Relaxed structures: Cu2STe

In Cu2STe, every Cu atom was replaced by Co, Ni or Zn. Each began in the structure of Cu2STe, and the atoms and the lattice relaxed within its symmetry.

Cu2STe (P-4m2), relaxed in SCAN (VASP):
{"group": "P-4m2", "cell": {"a": 3.781, "c": 5.659}, "sites": [["Cu", "2g", 0, 0.5, 0.2932], ["S", "1c", 0.5, 0.5, 0.5], ["Te", "1a", 0, 0, 0]]}

Cu2STe (P-4m2), relaxed in HSE06 (our DFT code):
{"group": "P-4m2", "cell": {"a": 3.802, "c": 5.777}, "sites": [["Cu", "2g", 0, 0.5, 0.2986], ["S", "1c", 0.5, 0.5, 0.5], ["Te", "1a", 0, 0, 0]]}

Co2STe (P-4m2), unstable to distortion according to a learned potential, relaxed in PBEsol (our DFT code):
{"group": "P-4m2", "cell": {"a": 3.847, "c": 4.615}, "sites": [["Co", "2g", 0, 0.5, 0.3355], ["S", "1c", 0.5, 0.5, 0.5], ["Te", "1a", 0, 0, 0]]}

Co2STe (P-4m2), unstable to distortion according to a learned potential, relaxed in r2SCAN-L (VASP):
{"group": "P-4m2", "cell": {"a": 3.886, "c": 4.716}, "sites": [["Co", "2g", 0, 0.5, 0.3315], ["S", "1c", 0.5, 0.5, 0.5], ["Te", "1a", 0, 0, 0]]}

Co2STe (P-4m2), unstable to distortion according to a learned potential, relaxed in HSE06 (our DFT code):
{"group": "P-4m2", "cell": {"a": 3.932, "c": 4.464}, "sites": [["Co", "2g", 0, 0.5, 0.3443], ["S", "1c", 0.5, 0.5, 0.5], ["Te", "1a", 0, 0, 0]]}

Ni2STe (P-4m2), unstable to distortion according to a learned potential, relaxed in PBEsol (our DFT code):
{"group": "P-4m2", "cell": {"a": 3.912, "c": 4.701}, "sites": [["Ni", "2g", 0, 0.5, 0.3258], ["S", "1c", 0.5, 0.5, 0.5], ["Te", "1a", 0, 0, 0]]}

Ni2STe (P-4m2), unstable to distortion according to a learned potential, relaxed in r2SCAN-L (VASP):
{"group": "P-4m2", "cell": {"a": 3.935, "c": 4.856}, "sites": [["Ni", "2g", 0, 0.5, 0.3186], ["S", "1c", 0.5, 0.5, 0.5], ["Te", "1a", 0, 0, 0]]}

Ni2STe (P-4m2), unstable to distortion according to a learned potential, relaxed in SCAN (VASP):
{"group": "P-4m2", "cell": {"a": 3.9, "c": 4.768}, "sites": [["Ni", "2g", 0, 0.5, 0.3196], ["S", "1c", 0.5, 0.5, 0.5], ["Te", "1a", 0, 0, 0]]}

Zn2STe (P-4m2), relaxed in r2SCAN-L (VASP):
{"group": "P-4m2", "cell": {"a": 4.089, "c": 5.735}, "sites": [["S", "1c", 0.5, 0.5, 0.5], ["Te", "1a", 0, 0, 0], ["Zn", "2g", 0, 0.5, 0.282]]}

Zn2STe (P-4m2), relaxed in SCAN (VASP):
{"group": "P-4m2", "cell": {"a": 4.056, "c": 5.709}, "sites": [["S", "1c", 0.5, 0.5, 0.5], ["Te", "1a", 0, 0, 0], ["Zn", "2g", 0, 0.5, 0.2822]]}

Zn2STe (P-4m2), relaxed in HSE06 (our DFT code):
{"group": "P-4m2", "cell": {"a": 4.101, "c": 5.767}, "sites": [["S", "1c", 0.5, 0.5, 0.5], ["Te", "1a", 0, 0, 0], ["Zn", "2g", 0, 0.5, 0.2809]]}

Ni2STe (P-4m2), held on the lattice of Cu2STe, relaxed in r2SCAN (our DFT code):
{"group": "P-4m2", "cell": {"a": 3.811, "c": 5.687}, "sites": [["Ni", "2g", 0, 0.5, 0.2995], ["S", "1c", 0.5, 0.5, 0.5], ["Te", "1a", 0, 0, 0]]}

Ni2STe (P-4m2), held on the lattice of Cu2STe, relaxed in PBEsol (our DFT code):
{"group": "P-4m2", "cell": {"a": 3.773, "c": 5.65}, "sites": [["Ni", "2g", 0, 0.5, 0.3008], ["S", "1c", 0.5, 0.5, 0.5], ["Te", "1a", 0, 0, 0]]}

Ni2STe (P-4m2), held on the lattice of Cu2STe, relaxed in r2SCAN-L (VASP):
{"group": "P-4m2", "cell": {"a": 3.834, "c": 5.705}, "sites": [["Ni", "2g", 0, 0.5, 0.2991], ["S", "1c", 0.5, 0.5, 0.5], ["Te", "1a", 0, 0, 0]]}

Ni2STe (P-4m2), held on the lattice of Cu2STe, relaxed in SCAN (VASP):
{"group": "P-4m2", "cell": {"a": 3.781, "c": 5.656}, "sites": [["Ni", "2g", 0, 0.5, 0.2971], ["S", "1c", 0.5, 0.5, 0.5], ["Te", "1a", 0, 0, 0]]}

Ni2STe (P-4m2), held on the lattice of Cu2STe, relaxed in HSE06 (our DFT code):
{"group": "P-4m2", "cell": {"a": 3.802, "c": 5.777}, "sites": [["Ni", "2g", 0, 0.5, 0.3012], ["S", "1c", 0.5, 0.5, 0.5], ["Te", "1a", 0, 0, 0]]}
